Relaxed structures: SrGe6N8

In SrGe6N8, every Sr atom was replaced by Ca or Ba. Each began in the structure of SrGe6N8, and the atoms and the lattice relaxed within its symmetry.

CaGe6N8 (Imm2), unstable to distortion according to a learned potential, relaxed in PBEsol (VASP):
{"group": "Imm2", "cell": {"a": 8.29, "b": 9.676, "c": 5.083}, "sites": [["Ca", "2b", 0, 0.5, 0.9218], ["Ge", "4d", 0, 0.1244, 0.3625], ["Ge", "8e", 0.2052, 0.16, 0.8488], ["N", "4c", 0.2016, 0.5, 0.2477], ["N", "4d", 0, 0.192, 0.7042], ["N", "8e", 0.1863, 0.1904, 0.2073]]}

BaGe6N8 (Imm2), relaxed in PBEsol (VASP):
{"group": "Imm2", "cell": {"a": 8.307, "b": 9.762, "c": 5.099}, "sites": [["Ba", "2b", 0, 0.5, 0.1686], ["Ge", "4d", 0, 0.1247, 0.6358], ["Ge", "8e", 0.2046, 0.1592, 0.1463], ["N", "4c", 0.1998, 0.5, 0.7296], ["N", "4d", 0, 0.1904, 0.2945], ["N", "8e", 0.1867, 0.1918, 0.7878]]}
